Relaxed structures from a DFT study of Ga on Zr's site in Pb2ZrTiO6 (R3m)

They can include metastable forms and reference structures, such as a clean host or a free molecule. Learned potentials proposed many of the starting structures, and made any amorphous part.

A periodic cell (GaO36Pb12Ti6Zr5, charge -1), relaxed in r2SCAN:
60
Lattice="5.7339 -6.621 -4.7477 -2.867 8.2762 -4.7477 5.7339 6.621 4.7477" pbc="T T T"
O 4.289 2.451 -7.669
Ti 2.831 1.635 -6.236
O 4.297 0.824 -5.316
O 2.877 3.304 -5.3
O 4.318 5.737 -5.318
O 7.119 5.715 -5.311
O 5.705 -1.719 -5.226
O 1.395 5.846 -5.221
Pb 2.902 -1.627 -4.757
Pb 5.746 3.371 -4.792
Zr 5.763 -0.004 -3.885
Zr 2.84 4.958 -3.889
Zr 8.619 5.029 -3.904
O 7.245 -0.941 -2.856
O 5.719 1.758 -2.856
O 4.414 4.149 -2.857
O 7.13 4.058 -2.862
O 2.925 6.727 -2.876
O 8.608 6.74 -2.863
O 1.445 9.034 -2.936
O 4.195 9.1 -2.856
O 4.193 -0.775 -2.84
O 1.342 4.068 -2.836
O 7.271 9.079 -2.848
Pb 6.055 -3.456 -2.532
Pb 8.64 1.891 -2.462
Pb 0.006 6.981 -2.536
Pb 2.852 1.519 -2.413
Pb 5.667 6.542 -2.445
Ti 2.885 -1.705 -1.491
Ti 8.588 -1.579 -1.473
Ti 0.036 3.345 -1.482
Ti 5.705 3.272 -1.493
Ti 2.887 8.265 -1.501
O 7.16 2.491 -0.555
O 10.02 2.456 -0.574
O 5.712 4.967 -0.572
O 1.42 7.465 -0.579
O 4.301 7.48 -0.554
O 2.83 9.924 -0.574
O 2.826 0.042 -0.518
O 8.573 -0.043 -0.493
O 1.417 2.445 -0.511
O 4.289 2.465 -0.515
O 7.173 7.446 -0.544
O 4.311 12.424 -0.537
Pb 0.141 0.119 -0.056
Pb 5.664 0.05 -0.03
Pb 2.861 4.795 -0.015
Pb 5.733 9.911 -0.014
Ga 2.887 1.627 0.794
Zr 8.62 1.675 0.903
Zr 5.708 6.58 0.896
O 2.846 3.281 1.789
O 8.626 3.451 1.888
O 4.22 5.65 1.9
O 7.262 5.8 1.892
O 5.732 8.342 1.879
O 4.326 10.618 1.874
Pb 5.486 3.189 2.25

A periodic cell (GaO36Pb12Ti6Zr5, charge +1), relaxed in r2SCAN:
60
Lattice="5.7339 -6.621 -4.7477 -2.867 8.2762 -4.7477 5.7339 6.621 4.7477" pbc="T T T"
O 4.141 2.292 -7.652
Ti 2.904 1.669 -6.265
O 7.069 5.648 -5.393
O 5.81 -1.647 -5.335
O 4.219 0.778 -5.259
O 2.869 3.342 -5.307
O 1.408 5.795 -5.275
O 4.246 5.876 -5.264
Pb 2.998 -1.636 -4.81
Pb 0.136 3.226 -4.828
Pb 5.718 3.236 -4.776
Zr 8.662 4.98 -3.976
Zr 5.806 0.008 -3.844
Zr 2.888 4.969 -3.832
O 7.15 3.927 -2.997
O 7.4 -0.857 -2.899
O 1.681 -0.696 -2.873
O 1.34 4.036 -2.886
O 4.141 9.018 -2.913
O 1.353 9.193 -2.942
O 4.353 -0.941 -2.83
O 8.36 6.647 -2.842
O 2.642 6.741 -2.807
O 7.184 9.094 -2.849
O 5.613 1.712 -2.748
O 4.383 4.148 -2.743
Pb 2.017 11.276 -2.588
Pb 2.827 1.493 -2.488
Pb 8.691 1.868 -2.489
Pb 0.079 6.665 -2.453
Pb 5.92 6.7 -2.506
Pb 5.679 -3.335 -2.448
Ti 2.838 -1.7 -1.493
Ti 8.471 -1.593 -1.464
Ti 0.045 3.282 -1.493
Ti 5.846 3.396 -1.517
Ti 2.924 8.202 -1.529
O 2.847 10.083 -0.834
O 6.039 5.083 -0.691
O 8.744 -0.032 -0.56
O 7.298 2.52 -0.634
O 3.002 0.137 -0.545
O 1.498 2.456 -0.534
O 10.091 2.508 -0.502
O 4.213 7.457 -0.472
O 1.352 7.641 -0.537
O 7.09 7.602 -0.531
O 4.325 12.621 -0.424
Pb 11.36 0.031 -0.072
Pb 5.459 0.106 -0.121
O 4.61 2.783 -0.142
Pb 2.855 4.66 -0.102
Ga 2.6 1.498 0.838
Zr 8.506 1.692 0.898
Zr 5.793 6.549 0.852
O 2.702 3.189 1.833
O 4.482 5.216 1.786
O 8.539 3.431 1.947
O 5.697 8.282 1.933
O 4.314 10.631 1.883

A periodic cell (GaO36Pb12Ti6Zr5, atomic moments summing to 0.9 μB), relaxed in r2SCAN:
60
Lattice="5.7339 -6.621 -4.7477 -2.867 8.2762 -4.7477 5.7339 6.621 4.7477" pbc="T T T"
O 4.248 2.312 -7.673
Ti 2.898 1.696 -6.251
O 5.804 -1.712 -5.262
O 4.273 0.791 -5.307
O 2.866 3.322 -5.303
O 7.095 5.664 -5.327
O 1.453 5.806 -5.304
O 4.295 5.777 -5.311
Pb 5.697 -6.494 -4.774
Pb 2.89 -1.62 -4.779
Pb 0.115 3.225 -4.775
Pb 5.783 3.384 -4.802
Zr 5.767 0.032 -3.891
Zr 8.676 4.993 -3.949
Zr 2.887 4.992 -3.848
O 4.307 -0.908 -2.858
O 7.28 -0.923 -2.869
O 1.387 4.03 -2.86
O 7.16 4.03 -2.905
O 8.433 6.689 -2.863
O 2.741 6.761 -2.859
O 1.39 9.129 -2.944
O 7.237 9.096 -2.863
O 1.621 -0.754 -2.849
O 5.743 1.745 -2.817
O 4.429 4.151 -2.826
O 4.156 9.073 -2.843
Pb 8.589 1.891 -2.464
Pb 5.954 6.586 -2.461
Pb 0.059 6.931 -2.515
Pb 5.72 -3.22 -2.436
Pb 2.733 1.553 -2.435
Ti 2.84 -1.679 -1.493
Ti 8.549 -1.578 -1.479
Ti 0.004 3.337 -1.492
Ti 5.706 3.304 -1.504
Ti 2.949 8.22 -1.489
O 7.204 2.49 -0.573
O 5.867 4.993 -0.578
O 1.396 7.525 -0.575
O 2.818 9.934 -0.602
O 8.659 -0.044 -0.501
O 2.983 0.06 -0.532
O 1.462 2.417 -0.532
O 4.362 2.544 -0.455
O 10.054 2.465 -0.545
O 4.284 7.458 -0.497
O 7.159 7.521 -0.548
O 4.359 12.517 -0.452
Pb 5.5 0.081 -0.091
Pb 2.788 4.755 -0.047
Ga 2.73 1.605 0.8
Zr 8.533 1.683 0.902
Zr 5.707 6.544 0.893
O 2.87 3.264 1.79
O 8.61 3.445 1.905
O 4.269 5.575 1.901
O 5.788 8.317 1.887
O 4.357 10.62 1.902
Pb 5.215 3.066 2.176

A periodic cell (GaO36Pb12Ti6Zr5, charge +1), relaxed in r2SCAN:
60
Lattice="5.7339 -6.621 -4.7477 -2.867 8.2762 -4.7477 5.7339 6.621 4.7477" pbc="T T T"
O 4.166 2.238 -7.671
Ti 2.89 1.7 -6.252
O 7.083 5.64 -5.388
O 5.831 -1.68 -5.301
O 4.264 0.783 -5.28
O 2.888 3.33 -5.303
O 1.434 5.805 -5.27
O 4.272 5.854 -5.27
Pb 2.977 -1.617 -4.816
Pb 0.136 3.214 -4.803
Pb 5.711 3.291 -4.777
Zr 8.679 4.976 -3.983
Zr 5.803 0.037 -3.854
Zr 2.888 4.988 -3.832
O 7.172 3.935 -3
O 1.307 9.141 -2.953
O 7.402 -0.873 -2.91
O 1.696 -0.738 -2.894
O 1.379 4.008 -2.883
O 8.376 6.621 -2.851
O 4.104 9.091 -2.934
O 7.198 9.067 -2.85
O 4.394 -0.953 -2.824
O 4.411 4.137 -2.764
O 2.713 6.748 -2.808
O 5.678 1.715 -2.727
Pb 2.035 11.242 -2.592
Pb 5.606 -3.241 -2.463
Pb 2.721 1.54 -2.498
Pb 8.691 1.849 -2.487
Pb 5.956 6.668 -2.52
Pb 0.042 6.839 -2.475
Ti 2.844 -1.674 -1.488
Ti 8.481 -1.605 -1.474
Ti 0.031 3.328 -1.492
Ti 5.865 3.379 -1.53
Ti 2.943 8.188 -1.53
O 2.838 10.074 -0.84
O 6.052 5.082 -0.706
O 8.738 -0.038 -0.564
O 2.984 0.117 -0.559
O 7.356 2.554 -0.645
O 1.537 2.459 -0.549
O 10.131 2.464 -0.511
O 4.256 7.478 -0.476
O 1.391 7.625 -0.54
O 7.135 7.576 -0.529
O 4.351 12.586 -0.438
Pb 11.344 0.038 -0.083
Pb 5.453 0.133 -0.135
O 4.678 2.749 -0.124
Pb 2.825 4.664 -0.094
Ga 2.576 1.51 0.827
Zr 5.783 6.521 0.848
Zr 8.522 1.693 0.898
O 2.733 3.183 1.826
O 4.485 5.221 1.796
O 8.623 3.425 1.938
O 5.775 8.257 1.918
O 4.344 10.596 1.879

A periodic cell (GaO36Pb12Ti6Zr5, charge +1), relaxed in r2SCAN:
60
Lattice="5.7339 -6.621 -4.7477 -2.867 8.2762 -4.7477 5.7339 6.621 4.7477" pbc="T T T"
O 4.319 2.25 -7.678
O 1.591 2.601 -7.606
Ti 2.888 1.687 -6.26
O 5.853 -1.662 -5.319
O 4.248 0.758 -5.295
O 2.99 3.341 -5.314
O 1.388 5.71 -5.314
O 7.053 5.654 -5.335
O 4.236 5.941 -5.289
Pb 3.013 -1.642 -4.799
Pb 0.052 3.291 -4.818
Pb 5.671 3.272 -4.769
Zr 5.826 0.008 -3.893
Zr 2.849 4.996 -3.863
Zr 8.642 5.011 -3.924
O 1.531 9.317 -2.985
O 4.398 -0.98 -2.863
O 7.458 -0.791 -2.918
O 1.712 -0.665 -2.862
O 1.394 3.966 -2.883
O 7.176 3.954 -2.93
O 2.659 6.776 -2.856
O 4.278 8.928 -2.867
O 5.607 1.734 -2.828
O 4.431 4.236 -2.843
O 8.4 6.702 -2.845
Pb 5.694 -3.329 -2.48
Pb 8.704 1.871 -2.474
Pb 5.852 6.608 -2.507
Pb -0.028 6.788 -2.505
Pb 2.08 11.351 -2.454
Pb 2.933 1.594 -2.432
Ti 2.837 -1.673 -1.502
Ti 8.48 -1.557 -1.466
Ti 0.062 3.317 -1.493
Ti 5.791 3.349 -1.498
Ti 2.947 8.197 -1.537
O 2.935 10.091 -0.794
O 5.953 5.045 -0.658
O 8.769 0.001 -0.569
O 7.163 2.434 -0.563
O 1.363 7.651 -0.598
O 3.066 0.097 -0.534
O 1.438 2.405 -0.519
O 10.017 2.592 -0.539
O 4.209 7.398 -0.472
O 7.124 7.609 -0.545
O 4.306 12.639 -0.452
O 4.355 2.687 -0.437
Pb 0.033 0.088 -0.061
Pb 5.575 0.131 -0.142
Pb 2.913 4.725 -0.114
Ga 2.728 1.573 0.787
Zr 8.551 1.69 0.905
Zr 5.846 6.586 0.86
O 2.776 3.232 1.821
O 4.55 5.208 1.824
O 8.482 3.444 1.92
O 5.607 8.285 1.927
O 4.382 10.706 1.853

A periodic cell (GaO78Pb26Ti13Zr12, charge -1), relaxed in r2SCAN:
130
Lattice="11.4679 -3.3105 4.7477 8.6009 1.6552 -9.4954 2.867 8.2762 9.4954" pbc="T T T"
O 9.959 2.439 -7.621
Ti 8.608 1.667 -6.245
O 7.166 0.824 -5.331
O 10.039 0.827 -5.323
O 12.91 0.846 -5.306
O 15.787 0.865 -5.33
O 8.6 3.314 -5.321
Pb 11.464 3.313 -4.761
Zr 11.476 -0.01 -3.858
Zr 17.208 0.018 -3.897
Zr 8.594 4.958 -3.859
O 12.998 -0.881 -2.87
O 15.695 -0.87 -2.878
O 18.715 -0.885 -2.879
O 5.736 1.755 -2.867
O 11.456 1.75 -2.862
O 17.2 1.76 -2.867
O 7.063 4.096 -2.857
O 10.12 4.081 -2.863
O 12.824 4.07 -2.872
Pb 8.6 1.628 -2.37
Pb 14.354 1.676 -2.424
Pb 11.441 6.65 -2.434
Ti 14.323 -1.639 -1.492
Ti 5.748 3.319 -1.491
Ti 11.457 3.299 -1.488
Ti 17.201 3.319 -1.504
O 2.811 0.009 -0.57
O 14.354 0.004 -0.564
O 4.298 2.463 -0.576
O 12.894 2.473 -0.568
O 15.762 2.481 -0.57
O 18.634 2.491 -0.565
O 11.458 4.956 -0.566
O 17.191 4.979 -0.573
O 12.897 7.44 -0.575
O 10.053 7.467 -0.574
O 8.591 0.034 -0.531
O 7.17 2.472 -0.534
O 10.014 2.47 -0.526
Pb 17.174 0.018 -0.025
Pb 5.886 0.09 -0.037
Pb 11.366 0.069 -0.022
Pb 8.617 4.823 -0.028
Pb 14.352 5.006 -0.022
Ga 8.634 1.656 0.826
Zr 2.903 1.658 0.897
Zr 14.321 1.675 0.895
Zr 11.45 6.61 0.876
O 7.165 0.822 1.809
O 10.052 0.78 1.813
O 8.587 3.326 1.805
O 11.475 -1.538 1.885
O 15.82 0.748 1.883
O 4.424 0.794 1.878
O 12.786 0.809 1.881
O 2.852 3.425 1.877
O 14.356 3.434 1.872
O 20.085 3.397 1.867
O 7.254 5.702 1.884
O 9.95 5.702 1.879
O 18.696 5.693 1.872
O 13.01 5.792 1.87
O 15.697 5.774 1.876
O 11.477 8.372 1.87
Pb 8.608 -1.323 2.219
Pb 6.049 3.16 2.211
Pb 14.359 -1.638 2.32
Pb 11.268 3.215 2.268
Pb 17.231 3.403 2.315
Pb 14.3 8.224 2.31
Pb 8.596 8.371 2.297
Ti 5.709 -0.008 3.251
Ti 11.494 0.004 3.253
Ti 14.307 4.948 3.252
Ti 8.602 5.007 3.252
Ti 20.078 5.012 3.26
O 10.031 -0.809 4.164
O 12.901 -0.795 4.19
O 17.184 1.645 4.196
O 5.765 1.662 4.16
O 11.428 1.671 4.164
O 7.192 4.104 4.165
O 10.024 4.123 4.16
O 18.615 4.147 4.17
O 4.276 4.176 4.233
O 12.907 4.155 4.199
O 15.771 4.152 4.179
O 8.601 6.608 4.19
O 14.32 6.637 4.176
O 20.049 6.591 4.232
Pb 8.601 1.681 4.706
Pb 14.343 1.679 4.735
Pb 5.693 6.625 4.728
Pb 11.482 6.645 4.729
Pb 17.234 6.592 4.717
Zr 5.723 3.315 5.605
Zr 11.461 3.334 5.622
Zr 17.228 3.293 5.627
Zr 8.595 8.286 5.627
O 7.246 2.438 6.626
O 9.94 2.449 6.626
O 12.955 2.43 6.611
O 15.642 2.506 6.624
O 5.775 5.065 6.614
O 11.465 5.092 6.628
O 17.23 5.061 6.614
O 4.36 7.37 6.612
O 7.061 7.426 6.622
O 10.117 7.43 6.632
O 12.799 7.439 6.633
Pb 11.489 0.034 7.067
Pb 14.375 4.892 7.065
Pb 8.558 4.956 7.074
Ti 14.37 1.628 8.002
Ti 5.733 6.637 8.006
Ti 11.472 6.63 8.003
O 12.893 0.819 8.924
O 14.305 3.327 8.916
O 7.154 5.784 8.926
O 10.031 5.815 8.926
O 12.901 5.828 8.936
O 15.791 5.755 8.923
O 18.654 5.811 8.914
Pb 11.483 3.289 9.48
Pb 2.887 8.271 9.468
Zr 8.621 5.002 10.385
Zr 14.315 4.989 10.38
O 12.818 4.075 11.373
O 8.639 6.748 11.383

A periodic cell (GaO78Pb26Ti13Zr12, charge +1), relaxed in r2SCAN:
130
Lattice="11.4679 -3.3105 4.7477 8.6009 1.6552 -9.4954 2.867 8.2762 9.4954" pbc="T T T"
O 9.96 2.349 -7.615
Ti 8.633 1.657 -6.217
O 10.007 0.755 -5.265
O 15.748 0.758 -5.306
O 7.15 0.89 -5.298
O 8.694 3.3 -5.291
O 12.874 0.963 -5.232
Pb 11.519 3.252 -4.78
Zr 17.248 -0.007 -3.88
Zr 11.512 0.007 -3.827
Zr 8.65 4.926 -3.815
O 15.78 -1.002 -2.869
O 7.106 4.038 -2.863
O 12.873 3.989 -2.946
O 18.722 -0.915 -2.846
O 13.064 -0.839 -2.844
O 5.71 1.721 -2.848
O 17.129 1.719 -2.828
O 11.394 1.72 -2.734
O 10.149 4.117 -2.723
Pb 8.454 1.517 -2.491
Pb 14.432 1.663 -2.423
Pb 11.54 6.663 -2.448
Ti 14.34 -1.63 -1.481
Ti 5.749 3.299 -1.485
Ti 11.587 3.348 -1.494
Ti 17.26 3.289 -1.483
O 2.932 0.024 -0.579
O 14.477 0.002 -0.564
O 8.732 0.069 -0.564
O 7.26 2.415 -0.566
O 18.682 2.444 -0.566
O 13.068 2.504 -0.621
O 11.783 5.048 -0.649
O 4.334 2.482 -0.531
O 15.852 2.517 -0.492
O 10.022 7.369 -0.504
O 12.858 7.586 -0.533
Pb 11.294 0.122 -0.09
O 10.379 2.741 -0.117
Pb 8.578 4.662 -0.108
Pb 5.679 -0.065 -0.035
Pb 17.189 0.056 -0.028
Pb 14.387 4.904 -0.028
Pb 11.491 9.773 -0.013
Ga 8.362 1.469 0.824
Zr 2.854 1.632 0.9
Zr 14.302 1.656 0.922
Zr 11.526 6.525 0.884
Zr 17.234 6.597 0.892
O 7.039 0.609 1.809
O 12.745 0.744 1.778
O 9.984 0.897 1.8
O 8.44 3.167 1.825
O 10.211 5.2 1.801
O 7.427 5.767 1.842
O 11.315 -1.516 1.888
O 15.846 0.761 1.937
O 4.391 0.858 1.931
O 2.833 3.395 1.888
O 14.281 3.398 1.936
O 20.028 3.406 1.884
O 15.835 5.597 1.9
O 18.82 5.836 1.871
O 13.157 5.88 1.883
O 11.385 8.274 1.911
Pb 10.638 2.984 2.185
Pb 8.58 -1.669 2.305
Pb 14.467 -1.676 2.303
Pb 5.751 3.136 2.268
Pb 17.186 3.366 2.313
Pb 14.365 8.187 2.325
Pb 8.63 8.487 2.265
Ti 11.508 -0.082 3.207
Ti 5.744 -0.032 3.257
Ti 14.319 4.925 3.27
Ti 20.114 4.925 3.274
Ti 8.503 5.026 3.27
O 11.489 1.805 3.907
O 9.936 3.966 4.109
O 12.9 -0.784 4.173
O 10.03 -0.7 4.217
O 17.305 1.604 4.223
O 5.851 1.665 4.159
O 15.77 4.042 4.208
O 4.288 4.072 4.179
O 7.135 4.231 4.205
O 18.596 4.222 4.169
O 8.758 6.579 4.189
O 20.179 6.611 4.18
O 14.5 6.651 4.179
O 12.934 4.326 4.324
Pb 8.571 1.592 4.728
Pb 14.389 1.682 4.72
Pb 11.561 6.632 4.689
Pb 17.21 6.563 4.703
Pb 5.666 6.689 4.719
Zr 5.762 3.325 5.625
Zr 11.48 3.333 5.567
Zr 17.267 3.284 5.636
Zr 8.606 8.259 5.598
O 10.019 2.317 6.568
O 12.98 2.426 6.572
O 15.733 2.392 6.623
O 17.148 5.025 6.637
O 11.272 5.057 6.624
O 7.122 7.344 6.627
O 12.888 7.276 6.615
O 4.421 7.484 6.614
O 10.218 7.561 6.634
O 7.291 2.487 6.657
O 5.616 5.061 6.659
Pb 14.429 4.943 7.04
Pb 11.525 0.057 7.092
Pb 8.655 4.918 7.062
Ti 14.382 1.624 8.002
Ti 5.755 6.612 8.008
Ti 11.476 6.611 8.001
O 8.756 3.332 8.894
O 14.409 3.308 8.919
O 12.863 5.747 8.93
O 18.627 5.726 8.939
O 15.775 5.82 8.94
O 9.993 5.941 8.946
O 12.91 0.857 8.95
O 7.134 5.743 8.952
Pb 11.509 3.249 9.477
Zr 14.326 4.993 10.371
O 12.904 4.008 11.399
O 8.443 6.676 11.432

A periodic cell (GaO78Pb26Ti13Zr12, atomic moments summing to 0.9 μB), relaxed in r2SCAN:
130
Lattice="11.4679 -3.3105 4.7477 8.6009 1.6552 -9.4954 2.867 8.2762 9.4954" pbc="T T T"
O 9.956 2.406 -7.608
Ti 8.622 1.657 -6.242
O 10.003 0.774 -5.312
O 15.744 0.813 -5.326
O 7.134 0.851 -5.341
O 12.88 0.878 -5.316
O 8.631 3.31 -5.325
Pb 11.479 3.318 -4.766
Zr 11.472 -0.005 -3.865
Zr 17.199 0.024 -3.899
Zr 8.581 4.945 -3.857
O 15.722 -0.927 -2.877
O 18.717 -0.864 -2.887
O 13.017 -0.848 -2.87
O 11.432 1.747 -2.867
O 5.672 1.757 -2.863
O 17.145 1.764 -2.864
O 12.832 4.048 -2.875
O 10.135 4.107 -2.868
O 7.091 4.038 -2.849
Pb 8.585 1.642 -2.359
Pb 14.33 1.702 -2.417
Pb 11.392 6.663 -2.421
Ti 14.314 -1.629 -1.489
Ti 5.73 3.314 -1.482
Ti 11.44 3.308 -1.49
Ti 17.193 3.306 -1.498
O 2.859 0.01 -0.569
O 14.389 0.017 -0.565
O 4.278 2.495 -0.57
O 10.013 2.478 -0.551
O 12.885 2.467 -0.568
O 15.746 2.521 -0.556
O 18.621 2.46 -0.567
O 11.473 4.959 -0.56
O 17.238 4.98 -0.58
O 10.04 7.451 -0.573
O 12.879 7.471 -0.563
O 8.632 0.016 -0.542
O 7.169 2.438 -0.522
Pb 17.147 0.015 -0.021
Pb 5.83 0.063 -0.012
Pb 11.289 0.099 -0.033
Pb 8.563 4.821 -0.012
Pb 14.336 4.976 -0.007
Pb 11.457 9.884 -0.026
Ga 8.53 1.654 0.843
Zr 2.869 1.641 0.895
Zr 14.288 1.659 0.906
Zr 11.432 6.591 0.893
O 7.159 0.725 1.823
O 10.03 0.845 1.794
O 8.63 3.32 1.802
O 11.38 -1.525 1.872
O 4.429 0.847 1.884
O 12.767 0.784 1.881
O 15.843 0.799 1.888
O 2.814 3.414 1.864
O 14.339 3.426 1.884
O 20.065 3.39 1.871
O 7.223 5.671 1.878
O 9.927 5.702 1.886
O 15.706 5.741 1.866
O 18.718 5.722 1.877
O 13.015 5.81 1.888
O 11.424 8.368 1.865
Pb 8.6 -1.338 2.233
Pb 11.114 3.141 2.205
Pb 14.4 -1.709 2.318
Pb 5.813 3.286 2.302
Pb 17.179 3.376 2.323
Pb 14.361 8.186 2.306
Pb 8.61 8.43 2.289
Ti 5.712 0.011 3.251
Ti 11.5 -0.015 3.257
Ti 14.282 4.933 3.258
Ti 8.575 5.015 3.261
Ti 20.058 5.006 3.263
O 9.986 -0.765 4.157
O 12.87 -0.833 4.195
O 17.214 1.643 4.186
O 5.776 1.659 4.181
O 11.44 1.664 4.156
O 4.287 4.109 4.163
O 7.164 4.11 4.17
O 9.996 4.093 4.159
O 15.767 4.117 4.167
O 18.609 4.165 4.182
O 8.595 6.602 4.212
O 14.378 6.635 4.167
O 20.089 6.595 4.218
O 12.923 4.196 4.257
Pb 8.579 1.698 4.698
Pb 14.328 1.671 4.737
Pb 11.49 6.631 4.722
Pb 17.218 6.606 4.716
Pb 5.698 6.684 4.733
Zr 5.718 3.335 5.629
Zr 11.454 3.32 5.604
Zr 17.207 3.311 5.628
Zr 8.601 8.282 5.623
O 9.948 2.418 6.619
O 12.964 2.444 6.622
O 15.662 2.436 6.607
O 7.254 2.482 6.638
O 5.708 5.092 6.613
O 11.385 5.073 6.625
O 17.173 5.058 6.625
O 12.843 7.347 6.626
O 4.374 7.438 6.623
O 7.065 7.434 6.625
O 10.154 7.467 6.624
Pb 11.482 0.021 7.069
Pb 8.597 4.925 7.071
Pb 14.351 4.959 7.064
Ti 14.333 1.651 7.999
Ti 5.721 6.609 8.012
Ti 11.451 6.625 8
O 12.884 0.844 8.925
O 14.347 3.311 8.923
O 7.138 5.758 8.918
O 12.881 5.775 8.92
O 15.77 5.786 8.924
O 18.628 5.792 8.923
O 10.005 5.85 8.93
Pb 11.478 3.274 9.483
Zr 8.617 4.982 10.379
Zr 14.302 4.999 10.382
O 12.836 4.031 11.37
O 8.543 6.736 11.373

A periodic cell (GaO78Pb26Ti13Zr12, charge +1), relaxed in r2SCAN:
130
Lattice="11.4679 -3.3105 4.7477 8.6009 1.6552 -9.4954 2.867 8.2762 9.4954" pbc="T T T"
O 9.935 2.35 -7.62
Ti 8.6 1.651 -6.225
O 9.98 0.748 -5.274
O 15.717 0.759 -5.31
O 7.126 0.882 -5.303
O 8.664 3.295 -5.296
O 12.845 0.962 -5.237
Pb 11.477 3.26 -4.782
Zr 17.219 -0.008 -3.885
Zr 11.481 0.011 -3.835
Zr 8.621 4.927 -3.817
O 12.839 3.995 -2.953
O 15.749 -0.991 -2.869
O 13.03 -0.854 -2.856
O 7.081 4.032 -2.866
O 18.695 -0.911 -2.848
O 5.703 1.714 -2.847
O 17.112 1.719 -2.834
O 11.376 1.716 -2.734
O 10.118 4.104 -2.728
Pb 8.404 1.536 -2.495
Pb 11.492 6.676 -2.451
Pb 14.402 1.664 -2.428
Ti 14.309 -1.632 -1.487
Ti 5.709 3.305 -1.489
Ti 17.232 3.288 -1.488
Ti 11.564 3.356 -1.501
O 11.754 5.051 -0.655
O 2.9 0.024 -0.587
O 14.438 0.005 -0.571
O 8.698 0.064 -0.57
O 7.238 2.415 -0.567
O 18.659 2.441 -0.571
O 13.055 2.518 -0.631
O 4.309 2.471 -0.537
O 15.832 2.508 -0.493
O 10 7.373 -0.511
O 12.832 7.588 -0.538
Pb 11.264 0.142 -0.096
O 10.372 2.733 -0.113
Pb 8.536 4.667 -0.108
Pb 5.646 -0.058 -0.04
Pb 17.16 0.055 -0.03
Pb 14.362 4.895 -0.035
Pb 11.46 9.768 -0.02
Ga 8.327 1.476 0.826
Zr 2.823 1.634 0.893
Zr 14.275 1.652 0.918
Zr 11.495 6.523 0.878
Zr 17.208 6.604 0.887
O 7.026 0.58 1.807
O 12.704 0.767 1.773
O 9.947 0.888 1.793
O 8.421 3.168 1.824
O 10.184 5.204 1.799
O 7.398 5.763 1.834
O 11.309 -1.511 1.885
O 15.816 0.75 1.934
O 4.369 0.855 1.917
O 2.825 3.394 1.882
O 14.262 3.397 1.927
O 20.016 3.402 1.877
O 15.816 5.586 1.891
O 18.786 5.817 1.864
O 13.133 5.877 1.875
O 11.363 8.275 1.903
Pb 10.616 2.981 2.176
Pb 14.431 -1.703 2.297
Pb 8.539 -1.608 2.302
Pb 5.68 3.18 2.27
Pb 17.162 3.396 2.307
Pb 14.331 8.188 2.319
Pb 8.586 8.487 2.252
Ti 11.484 -0.079 3.2
Ti 5.706 -0.018 3.253
Ti 14.289 4.927 3.264
Ti 20.087 4.938 3.27
Ti 8.476 5.024 3.266
O 11.45 1.802 3.904
O 5.818 1.671 4.15
O 9.912 3.97 4.105
O 12.873 -0.779 4.169
O 9.994 -0.703 4.199
O 17.279 1.593 4.23
O 15.747 4.041 4.204
O 4.269 4.08 4.167
O 7.108 4.229 4.201
O 18.574 4.214 4.161
O 8.724 6.58 4.181
O 14.476 6.647 4.169
O 20.145 6.607 4.182
O 12.913 4.314 4.317
Pb 8.54 1.6 4.722
Pb 14.362 1.693 4.714
Pb 11.525 6.634 4.686
Pb 17.18 6.575 4.695
Pb 5.628 6.688 4.711
Zr 5.733 3.328 5.622
Zr 11.452 3.33 5.564
Zr 17.238 3.292 5.627
Zr 8.576 8.258 5.592
O 9.987 2.32 6.563
O 12.956 2.419 6.57
O 15.712 2.39 6.62
O 11.248 5.049 6.62
O 17.148 5.027 6.638
O 12.866 7.263 6.606
O 7.09 7.356 6.623
O 4.392 7.486 6.608
O 10.192 7.546 6.622
O 7.255 2.477 6.656
O 5.591 5.064 6.653
Pb 14.383 4.969 7.037
Pb 11.492 0.047 7.089
Pb 8.634 4.918 7.058
Ti 14.344 1.633 7.997
Ti 5.728 6.603 8.001
Ti 11.448 6.62 7.998
O 12.891 0.842 8.945
O 8.727 3.329 8.888
O 14.379 3.304 8.92
O 7.111 5.744 8.945
O 12.843 5.747 8.919
O 18.603 5.739 8.938
O 15.751 5.806 8.932
O 9.97 5.934 8.941
Pb 11.48 3.253 9.477
Zr 14.292 5.001 10.369
O 12.878 4.009 11.399
O 8.413 6.67 11.433
